Relaxed structures: ScInN2

In ScInN2, a fraction x of the In atoms was replaced by Al. Every composition used one cell of 8 atoms with 2 of these sites, and the atoms and the lattice relaxed.

Sc2AlInN4 (Pmm2), relaxed in PBEsol (VASP):
{"group": "Pmm2", "cell": {"a": 3.138, "b": 4.472, "c": 6.224}, "sites": [["Al", "1a", 0, 0, 0.6297], ["In", "1d", 0.5, 0.5, 0.3743], ["N", "1b", 0, 0.5, 0.1099], ["N", "1b", 0, 0.5, 0.6299], ["N", "1c", 0.5, 0, 0.4009], ["N", "1c", 0.5, 0, 0.8668], ["Sc", "1a", 0, 0, 0.1234], ["Sc", "1d", 0.5, 0.5, 0.865]]}
